Relaxed structures: GeC

One point defect at a time was put into strained GeC: C vacancy (site 1 of 2); C vacancy (site 2 of 2); Ge vacancy (site 1 of 2). The perfect cell has 32 atoms. Its lattice was held, and the atoms relaxed.

A neutral C vacancy (site 1 of 2) in GeC (P63mc), under -2% of biaxial strain in the (0001) plane, 32-atom cell, spin-polarized, relaxed in PBEsol (GPAW):
{"group": "P3m1", "cell": {"a": 6.314, "c": 10.665}, "sites": [["C", "1a", 0, 0, 0.002], ["C", "1a", 0, 0, 0.5016], ["C", "1c", "2/3", "1/3", 0.2506], ["C", "3d", 0, 0.5, 0.5013], ["C", "3d", 0.0005, 0.5003, 0.0015], ["C", "3d", 0.1667, 0.3334, 0.2509], ["C", "3d", 0.3321, 0.1661, 0.752], ["Ge", "1a", 0, 0, 0.1868], ["Ge", "1a", 0, 0, 0.6865], ["Ge", "1b", "1/3", "2/3", 0.932], ["Ge", "1c", "2/3", "1/3", 0.4369], ["Ge", "3d", 0.0003, 0.5002, 0.1866], ["Ge", "3d", 0.0055, 0.5028, 0.6867], ["Ge", "3d", 0.1665, 0.3331, 0.4366], ["Ge", "3d", 0.3337, 0.1668, 0.938]]}

A neutral C vacancy (site 2 of 2) in GeC (P63mc), under -2% of biaxial strain in the (0001) plane, 32-atom cell, spin-polarized, relaxed in PBEsol (GPAW):
{"group": "P3m1", "cell": {"a": 6.314, "c": 10.665}, "sites": [["C", "1a", 0, 0, 0.0015], ["C", "1b", "1/3", "2/3", 0.7512], ["C", "1c", "2/3", "1/3", 0.2512], ["C", "3d", 0.1669, 0.3338, 0.2511], ["C", "3d", 0.3325, 0.1662, 0.7507], ["C", "3d", 0.5001, 0.0003, 0.0014], ["C", "3d", 0.5007, 0.0013, 0.5027], ["Ge", "1a", 0, 0, 0.1859], ["Ge", "1a", 0, 0, 0.6803], ["Ge", "1b", "1/3", "2/3", 0.9373], ["Ge", "1c", "2/3", "1/3", 0.4367], ["Ge", "3d", 0.0001, 0.5, 0.1867], ["Ge", "3d", 0.1642, 0.3284, 0.4372], ["Ge", "3d", 0.3331, 0.1665, 0.9366], ["Ge", "3d", 0.5002, 0.0004, 0.6878]]}

A neutral Ge vacancy (site 1 of 2) in GeC (P63mc), under -2% of biaxial strain in the (0001) plane, 32-atom cell, spin-polarized, relaxed in PBEsol (GPAW):
{"group": "P3m1", "cell": {"a": 6.314, "c": 10.665}, "sites": [["C", "1a", 0, 0, 0.7429], ["C", "1b", "1/3", "2/3", 0.2559], ["C", "1c", "2/3", "1/3", 0.0017], ["C", "1c", "2/3", "1/3", 0.5001], ["C", "3d", 0.1664, 0.3329, 0.502], ["C", "3d", 0.1813, 0.3626, 0.0055], ["C", "3d", 0.3333, 0.1667, 0.2507], ["C", "3d", 0.5005, 0.001, 0.749], ["Ge", "1b", "1/3", "2/3", 0.44], ["Ge", "1c", "2/3", "1/3", 0.1866], ["Ge", "1c", "2/3", "1/3", 0.6843], ["Ge", "3d", 0.1657, 0.3313, 0.6888], ["Ge", "3d", 0.1672, 0.3343, 0.1873], ["Ge", "3d", 0.3326, 0.1663, 0.4373], ["Ge", "3d", 0.503, 0.006, 0.9325]]}
